Relaxed structures: Ba2AuZn3

In Ba2AuZn3, one Au atom in 4 was replaced by Cu, Ga or Cd. All runs used one cell of 24 atoms, in which the atoms and the lattice relaxed.

Ba2AuZn3 (Fmmm), relaxed in r2SCAN (our DFT code):
{"group": "Fmmm", "cell": {"a": 9.203, "b": 9.226, "c": 15.888}, "sites": [["Au", "8i", 0, 0, 0.1672], ["Ba", "8f", 0.25, 0.25, 0.25], ["Ba", "8h", 0, 0.2412, 0], ["Zn", "8i", 0, 0, 0.3353], ["Zn", "16n", 0.246, 0, 0.4172]]}

Ba2AuZn3 (Fmmm), relaxed in PBEsol (our DFT code):
{"group": "Fmmm", "cell": {"a": 8.629, "b": 9.213, "c": 15.965}, "sites": [["Au", "8i", 0, 0, 0.1671], ["Ba", "8f", 0.25, 0.25, 0.25], ["Ba", "8g", 0.2444, 0, 0], ["Zn", "8i", 0, 0, 0.3345], ["Zn", "16m", 0, 0.2478, 0.417]]}

Ba2AuZn3 (Fmmm), relaxed in r2SCAN+SOC (our DFT code):
{"group": "Fmmm", "cell": {"a": 9.175, "b": 9.203, "c": 15.876}, "sites": [["Au", "8i", 0, 0, 0.1671], ["Ba", "8f", 0.25, 0.25, 0.25], ["Ba", "8h", 0, 0.2432, 0], ["Zn", "8i", 0, 0, 0.3343], ["Zn", "16n", 0.2479, 0, 0.4169]]}

Ba2AuZn3 (Fmmm), relaxed in HSE06 (our DFT code) (doubtful: it relaxed to a cell whose proportions differ from the given one's by over 8%):
{"group": "Fmmm", "cell": {"a": 8.776, "b": 9.513, "c": 16.492}, "sites": [["Au", "8i", 0, 0, 0.167], ["Ba", "8f", 0.25, 0.25, 0.25], ["Ba", "8g", 0.2461, 0, 0], ["Zn", "8i", 0, 0, 0.3328], ["Zn", "16m", 0, 0.2493, 0.0837]]}

Ba2AuZn3 (Fmmm), relaxed in HSEsol (our DFT code) (doubtful: it relaxed to a cell whose proportions differ from the given one's by over 8%):
{"group": "Fmmm", "cell": {"a": 8.598, "b": 9.363, "c": 16.245}, "sites": [["Au", "8i", 0, 0, 0.167], ["Ba", "8f", 0.25, 0.25, 0.25], ["Ba", "8g", 0.2467, 0, 0], ["Zn", "8i", 0, 0, 0.3331], ["Zn", "16m", 0, 0.2497, 0.0836]]}

Ba2AuZn3 (Fmmm), relaxed in vdW-DF-cx (SIESTA) (doubtful: it relaxed to a cell whose proportions differ from the given one's by over 8%):
{"group": "Fmmm", "cell": {"a": 8.505, "b": 9.263, "c": 16.058}, "sites": [["Au", "8i", 0, 0, 0.1674], ["Ba", "8f", 0.25, 0.25, 0.25], ["Ba", "8g", 0.2447, 0, 0], ["Zn", "8i", 0, 0, 0.3358], ["Zn", "16m", 0, 0.2464, 0.4178]]}

Cu substituting for Au in Ba2AuZn3 (Fmmm), 1 in 4, relaxed in r2SCAN (our DFT code):
24
Lattice="-9.282 0 0 0 -4.5782 -7.8914 0 -4.5782 7.8914" pbc="T T T"
Zn -4.641 -4.578 -5.305
Au 0 -4.578 -5.256
Au -4.641 -4.578 -2.639
Zn 0 -4.578 -2.597
Zn -4.641 -6.916 -1.303
Zn 0 -6.831 -1.302
Zn 0 -2.325 -1.302
Zn -4.641 -2.24 -1.303
Ba -6.878 -4.578 0.004
Ba -2.404 -4.578 0.004
Ba -7.025 0 0
Ba -2.257 0 0
Zn 0 -6.832 1.305
Zn 0 -2.324 1.305
Zn -4.641 -6.826 1.354
Zn -4.641 -2.33 1.354
Cu -4.641 -4.578 2.633
Zn 0 -4.578 2.597
Ba -6.966 -6.865 3.946
Ba -2.316 -6.865 3.946
Ba -6.966 -2.291 3.946
Ba -2.316 -2.291 3.946
Zn -4.641 -4.578 5.193
Au 0 -4.578 5.259

Cu substituting for Au in Ba2AuZn3 (Fmmm), 1 in 4, relaxed in PBEsol (our DFT code):
24
Lattice="-8.6544 0 0 0 -4.5885 -7.944 0 -4.5885 7.944" pbc="T T T"
Zn -4.327 -4.588 -5.324
Au 0 -4.588 -5.29
Au -4.327 -4.588 -2.656
Zn 0 -4.588 -2.626
Zn -4.327 -6.912 -1.316
Zn 0 -6.86 -1.315
Zn -4.327 -2.265 -1.316
Zn 0 -2.317 -1.315
Ba -6.437 -4.588 0.005
Ba -2.218 -4.588 0.005
Ba -6.524 0 0.001
Ba -2.13 0 0.001
Zn 0 -6.863 1.315
Zn 0 -2.314 1.315
Zn -4.327 -6.833 1.36
Zn -4.327 -2.344 1.36
Zn 0 -4.588 2.626
Cu -4.327 -4.588 2.651
Ba -6.492 -6.879 3.971
Ba -2.162 -6.879 3.971
Ba -6.492 -2.298 3.971
Ba -2.162 -2.298 3.971
Zn -4.327 -4.588 5.228
Au 0 -4.588 5.294

Cu substituting for Au in Ba2AuZn3 (Fmmm), 1 in 4, relaxed in r2SCAN+SOC (our DFT code):
24
Lattice="-9.2737 0 0 0 -4.5679 -7.8847 0 -4.5679 7.8847" pbc="T T T"
Zn -4.637 -4.568 -5.284
Au 0 -4.568 -5.253
Ba -6.96 -6.85 -3.941
Ba -2.313 -6.85 -3.941
Ba -6.96 -2.286 -3.941
Ba -2.313 -2.286 -3.941
Au -4.637 -4.568 -2.635
Zn 0 -4.568 -2.608
Zn -4.637 -6.882 -1.308
Zn 0 -6.829 -1.306
Zn -4.637 -2.254 -1.308
Zn 0 -2.307 -1.306
Ba -6.889 -4.568 0.001
Ba -2.385 -4.568 0.001
Ba -7.009 0 -0.001
Ba -2.265 0 -0.001
Zn 0 -6.831 1.309
Zn 0 -2.305 1.309
Zn -4.637 -6.807 1.351
Zn -4.637 -2.329 1.351
Cu -4.637 -4.568 2.63
Zn 0 -4.568 2.609
Zn -4.637 -4.568 5.189
Au 0 -4.568 5.254

Cu substituting for Au in Ba2AuZn3 (Fmmm), 1 in 4, relaxed in HSE06 (our DFT code) (doubtful: it relaxed to a cell whose proportions differ from the given one's by over 8%):
24
Lattice="-8.8322 0 0 0 -4.7483 -8.2327 0 -4.7483 8.2327" pbc="T T T"
Zn -4.416 -4.748 -5.487
Au 0 -4.748 -5.484
Ba -6.63 -7.118 -4.114
Ba -2.203 -7.118 -4.114
Ba -6.63 -2.378 -4.114
Ba -2.203 -2.378 -4.114
Au -4.416 -4.748 -2.753
Zn 0 -4.748 -2.745
Zn -4.416 -7.128 -1.381
Zn 0 -7.113 -1.374
Zn -4.416 -2.369 -1.381
Zn 0 -2.383 -1.374
Ba -6.573 -4.748 -0.001
Ba -2.259 -4.748 -0.001
Ba -6.669 0 -0.001
Ba -2.164 0 -0.001
Zn -4.416 -7.088 1.402
Zn 0 -7.12 1.377
Zn -4.416 -2.409 1.402
Zn 0 -2.377 1.377
Zn 0 -4.748 2.745
Cu -4.416 -4.748 2.756
Zn -4.416 -4.748 5.431
Au 0 -4.748 5.484

Cu substituting for Au in Ba2AuZn3 (Fmmm), 1 in 4, relaxed in vdW-DF-cx (SIESTA) (doubtful: it relaxed to a cell whose proportions differ from the given one's by over 8%):
24
Lattice="-8.52 0 0 0 -4.6117 -7.9938 0 -4.6117 7.9938" pbc="T T T"
Zn -4.26 -4.612 -5.385
Au 0 -4.612 -5.318
Au -4.26 -4.612 -2.677
Zn 0 -4.612 -2.622
Zn -4.26 -6.966 -1.311
Zn 0 -6.882 -1.315
Zn -4.26 -2.257 -1.311
Zn 0 -2.342 -1.315
Ba -6.339 -4.612 0.006
Ba -2.181 -4.612 0.006
Ba -6.424 0 0
Ba -2.096 0 0
Zn 0 -6.883 1.315
Zn 0 -2.34 1.315
Zn -4.26 -6.887 1.359
Zn -4.26 -2.336 1.359
Zn 0 -4.612 2.621
Cu -4.26 -4.612 2.676
Ba -6.388 -6.913 3.995
Ba -2.132 -6.913 3.995
Ba -6.388 -2.31 3.995
Ba -2.132 -2.31 3.995
Zn -4.26 -4.612 5.286
Au 0 -4.612 5.319

Ga substituting for Au in Ba2AuZn3 (Fmmm), 1 in 4, relaxed in r2SCAN (our DFT code):
24
Lattice="-9.1991 0 0 0 -4.6037 -7.9554 0 -4.6037 7.9554" pbc="T T T"
Zn -4.6 -4.604 -5.351
Au 0 -4.604 -5.309
Ba -6.918 -6.893 -3.968
Ba -2.281 -6.893 -3.968
Ba -6.918 -2.314 -3.968
Ba -2.281 -2.314 -3.968
Au -4.6 -4.604 -2.663
Zn 0 -4.604 -2.628
Zn -4.6 -6.953 -1.31
Zn 0 -6.89 -1.304
Zn -4.6 -2.254 -1.31
Zn 0 -2.317 -1.304
Ba -6.848 -4.604 -0.017
Ba -2.351 -4.604 -0.017
Ba -6.903 0 0
Ba -2.296 0 0
Zn 0 -6.89 1.311
Zn 0 -2.317 1.311
Zn -4.6 -6.857 1.365
Zn -4.6 -2.351 1.365
Zn 0 -4.604 2.627
Ga -4.6 -4.604 2.657
Zn -4.6 -4.604 5.232
Au 0 -4.604 5.311

Ga substituting for Au in Ba2AuZn3 (Fmmm), 1 in 4, relaxed in PBEsol (our DFT code):
24
Lattice="-8.8892 0 0 0 -4.5641 -7.8969 0 -4.5641 7.8969" pbc="T T T"
Ba -6.676 -4.564 -7.895
Ba -2.213 -4.564 -7.895
Zn -4.445 -4.564 -5.307
Au 0 -4.564 -5.269
Ba -6.682 -6.828 -3.936
Ba -2.207 -6.828 -3.936
Ba -6.682 -2.3 -3.936
Ba -2.207 -2.3 -3.936
Au -4.445 -4.564 -2.64
Zn 0 -4.564 -2.612
Zn -4.445 -6.886 -1.3
Zn 0 -6.833 -1.299
Zn 0 -2.295 -1.299
Zn -4.445 -2.242 -1.3
Ba -6.628 -4.564 -0.023
Ba -2.261 -4.564 -0.023
Zn -4.445 -6.81 1.34
Zn 0 -6.831 1.305
Zn -4.445 -2.318 1.34
Zn 0 -2.297 1.305
Ga -4.445 -4.564 2.631
Zn 0 -4.564 2.615
Zn -4.445 -4.564 5.212
Au 0 -4.564 5.271

Ga substituting for Au in Ba2AuZn3 (Fmmm), 1 in 4, relaxed in r2SCAN+SOC (our DFT code):
24
Lattice="-9.1997 0 0 0 -4.5956 -7.9437 0 -4.5956 7.9437" pbc="T T T"
Zn -4.6 -4.596 -5.323
Au 0 -4.596 -5.303
Ba -6.921 -6.879 -3.962
Ba -2.279 -6.879 -3.962
Ba -6.921 -2.312 -3.962
Ba -2.279 -2.312 -3.962
Au -4.6 -4.596 -2.656
Zn 0 -4.596 -2.638
Zn -4.6 -6.922 -1.316
Zn 0 -6.891 -1.307
Zn -4.6 -2.269 -1.316
Zn 0 -2.3 -1.307
Ba -6.866 -4.596 -0.02
Ba -2.334 -4.596 -0.02
Ba -6.897 0 0.002
Ba -2.302 0 0.002
Zn 0 -6.89 1.314
Zn 0 -2.301 1.314
Zn -4.6 -6.845 1.359
Zn -4.6 -2.347 1.359
Ga -4.6 -4.596 2.649
Zn 0 -4.596 2.637
Zn -4.6 -4.596 5.226
Au 0 -4.596 5.304

Ga substituting for Au in Ba2AuZn3 (Fmmm), 1 in 4, relaxed in HSE06 (our DFT code):
24
Lattice="-9.0854 0 0 0 -4.7043 -8.1364 0 -4.7043 8.1364" pbc="T T T"
Zn -4.543 -4.704 -5.445
Au 0 -4.704 -5.428
Ba -6.82 -7.041 -4.059
Ba -2.265 -7.041 -4.059
Ba -6.82 -2.367 -4.059
Ba -2.265 -2.367 -4.059
Au -4.543 -4.704 -2.718
Zn 0 -4.704 -2.717
Zn -4.543 -7.075 -1.35
Zn -4.543 -2.333 -1.35
Zn 0 -7.062 -1.348
Zn 0 -2.346 -1.348
Ba -6.775 -4.704 -0.015
Ba -2.31 -4.704 -0.015
Zn 0 -7.073 1.35
Zn -4.543 -6.99 1.397
Zn -4.543 -2.419 1.397
Zn 0 -2.335 1.35
Ga -4.543 -4.704 2.709
Zn 0 -4.704 2.72
Zn -4.543 -4.704 5.336
Au 0 -4.704 5.439
Ba -6.797 -4.704 8.134
Ba -2.289 -4.704 8.134

Ga substituting for Au in Ba2AuZn3 (Fmmm), 1 in 4, relaxed in vdW-DF-cx (SIESTA):
24
Lattice="-8.7196 0 0 0 -4.6 -7.9512 0 -4.6 7.9512" pbc="T T T"
Zn -4.36 -4.6 -5.372
Au 0 -4.6 -5.307
Ba -6.551 -6.882 -3.965
Ba -2.169 -6.882 -3.965
Ba -6.551 -2.318 -3.965
Ba -2.169 -2.318 -3.965
Au -4.36 -4.6 -2.662
Zn 0 -4.6 -2.609
Zn -4.36 -6.957 -1.3
Zn 0 -6.868 -1.296
Zn 0 -2.332 -1.296
Zn -4.36 -2.243 -1.3
Ba -6.496 -4.6 -0.019
Ba -2.224 -4.6 -0.019
Ba -6.558 0 -0.001
Ba -2.162 0 -0.001
Zn -4.36 -6.888 1.337
Zn 0 -6.869 1.303
Zn -4.36 -2.312 1.337
Zn 0 -2.331 1.303
Zn 0 -4.6 2.61
Ga -4.36 -4.6 2.655
Zn -4.36 -4.6 5.283
Au 0 -4.6 5.308

Cd substituting for Au in Ba2AuZn3 (Fmmm), 1 in 4, relaxed in r2SCAN (our DFT code):
24
Lattice="-9.1953 0 0 0 -4.6277 -8.0215 0 -4.6277 8.0215" pbc="T T T"
Zn -4.598 -4.628 -5.385
Au 0 -4.628 -5.339
Ba -6.93 -6.902 -3.987
Ba -2.265 -6.902 -3.987
Ba -6.93 -2.353 -3.987
Ba -2.265 -2.353 -3.987
Au -4.598 -4.628 -2.69
Zn 0 -4.628 -2.642
Zn -4.598 -6.979 -1.329
Zn 0 -6.913 -1.323
Zn -4.598 -2.277 -1.329
Zn 0 -2.342 -1.323
Ba -6.851 -4.628 -0.052
Ba -2.345 -4.628 -0.052
Ba -6.986 0 0.001
Ba -2.209 0 0.001
Zn -4.598 -7.025 1.291
Zn 0 -6.906 1.333
Zn 0 -2.35 1.333
Zn -4.598 -2.23 1.291
Cd -4.598 -4.628 2.688
Zn 0 -4.628 2.652
Au 0 -4.628 5.34
Zn -4.598 -4.628 5.44

Cd substituting for Au in Ba2AuZn3 (Fmmm), 1 in 4, relaxed in PBEsol (our DFT code):
24
Lattice="-8.6925 0 0 0 -4.6227 -8.0174 0 -4.6227 8.0174" pbc="T T T"
Zn -4.346 -4.623 -5.373
Au 0 -4.623 -5.338
Ba -6.546 -6.889 -3.983
Ba -2.147 -6.889 -3.983
Ba -6.546 -2.356 -3.983
Ba -2.147 -2.356 -3.983
Au -4.346 -4.623 -2.683
Zn 0 -4.623 -2.651
Zn -4.346 -6.958 -1.329
Zn 0 -6.92 -1.327
Zn -4.346 -2.287 -1.329
Zn 0 -2.326 -1.327
Ba -6.495 -4.623 -0.055
Ba -2.197 -4.623 -0.055
Ba -6.585 0 0.001
Ba -2.107 0 0.001
Zn -4.346 -7.001 1.296
Zn 0 -6.913 1.335
Zn 0 -2.333 1.335
Zn -4.346 -2.245 1.296
Cd -4.346 -4.623 2.678
Zn 0 -4.623 2.662
Au 0 -4.623 5.34
Zn -4.346 -4.623 5.422

Cd substituting for Au in Ba2AuZn3 (Fmmm), 1 in 4, relaxed in r2SCAN+SOC (our DFT code):
24
Lattice="-9.1966 0 0 0 -4.62 -8.0042 0 -4.62 8.0042" pbc="T T T"
Ba -6.979 -4.62 -8.002
Ba -2.218 -4.62 -8.002
Zn -4.598 -4.62 -5.353
Au 0 -4.62 -5.33
Ba -6.932 -6.889 -3.978
Ba -2.264 -6.889 -3.978
Ba -6.932 -2.351 -3.978
Ba -2.264 -2.351 -3.978
Au -4.598 -4.62 -2.68
Zn 0 -4.62 -2.653
Zn -4.598 -6.947 -1.333
Zn 0 -6.917 -1.326
Zn -4.598 -2.293 -1.333
Zn 0 -2.323 -1.326
Ba -6.87 -4.62 -0.055
Ba -2.327 -4.62 -0.055
Zn -4.598 -7.013 1.286
Zn 0 -6.909 1.337
Zn 0 -2.331 1.337
Zn -4.598 -2.227 1.286
Cd -4.598 -4.62 2.677
Zn 0 -4.62 2.66
Au 0 -4.62 5.329
Zn -4.598 -4.62 5.43

Cd substituting for Au in Ba2AuZn3 (Fmmm), 1 in 4, relaxed in HSE06 (our DFT code):
24
Lattice="-8.8084 0 0 0 -4.7865 -8.296 0 -4.7865 8.296" pbc="T T T"
Zn -4.404 -4.786 -5.546
Au 0 -4.786 -5.525
Ba -6.627 -7.128 -4.12
Ba -2.181 -7.128 -4.12
Ba -6.627 -2.444 -4.12
Ba -2.181 -2.444 -4.12
Au -4.404 -4.786 -2.775
Zn 0 -4.786 -2.771
Zn -4.404 -7.195 -1.381
Zn 0 -7.19 -1.387
Zn -4.404 -2.378 -1.381
Zn 0 -2.383 -1.387
Ba -6.59 -4.786 -0.064
Ba -2.218 -4.786 -0.064
Ba -6.659 0 0
Ba -2.149 0 0
Zn -4.404 -7.229 1.352
Zn 0 -7.182 1.397
Zn 0 -2.391 1.397
Zn -4.404 -2.344 1.352
Cd -4.404 -4.786 2.767
Zn 0 -4.786 2.786
Au 0 -4.786 5.529
Zn -4.404 -4.786 5.585

Cd substituting for Au in Ba2AuZn3 (Fmmm), 1 in 4, relaxed in HSEsol (our DFT code) (doubtful: it relaxed to a cell whose proportions differ from the given one's by over 8%):
24
Lattice="-8.6522 0 0 0 -4.7053 -8.1573 0 -4.7053 8.1573" pbc="T T T"
Zn -4.326 -4.705 -5.455
Au 0 -4.705 -5.434
Ba -6.511 -7.008 -4.051
Ba -2.141 -7.008 -4.051
Ba -6.511 -2.402 -4.051
Ba -2.141 -2.402 -4.051
Au -4.326 -4.705 -2.727
Zn 0 -4.705 -2.722
Zn -4.326 -7.072 -1.356
Zn 0 -7.068 -1.362
Zn -4.326 -2.339 -1.356
Zn 0 -2.343 -1.362
Ba -6.48 -4.705 -0.061
Ba -2.172 -4.705 -0.061
Ba -6.539 0 0.001
Ba -2.113 0 0.001
Zn -4.326 -7.105 1.329
Zn -4.326 -2.306 1.329
Zn 0 -7.057 1.372
Zn 0 -2.354 1.372
Cd -4.326 -4.705 2.719
Zn 0 -4.705 2.736
Au 0 -4.705 5.435
Zn -4.326 -4.705 5.491

Cd substituting for Au in Ba2AuZn3 (Fmmm), 1 in 4, relaxed in vdW-DF-cx (SIESTA):
24
Lattice="-8.555 0 0 0 -4.6424 -8.0491 0 -4.6424 8.0491" pbc="T T T"
Zn -4.277 -4.642 -5.412
Au 0 -4.642 -5.36
Ba -6.44 -6.925 -4.003
Ba -2.115 -6.925 -4.003
Ba -6.44 -2.359 -4.003
Ba -2.115 -2.359 -4.003
Au -4.277 -4.642 -2.696
Zn 0 -4.642 -2.638
Zn -4.277 -7.003 -1.324
Zn 0 -6.931 -1.316
Zn 0 -2.354 -1.316
Zn -4.277 -2.282 -1.324
Ba -6.387 -4.642 -0.043
Ba -2.168 -4.642 -0.043
Zn -4.277 -7.03 1.303
Zn 0 -6.929 1.321
Zn 0 -2.356 1.321
Zn -4.277 -2.255 1.303
Zn 0 -4.642 2.645
Cd -4.277 -4.642 2.695
Zn -4.277 -4.642 5.445
Au 0 -4.642 5.356
Ba -6.471 -4.642 8.046
Ba -2.084 -4.642 8.046
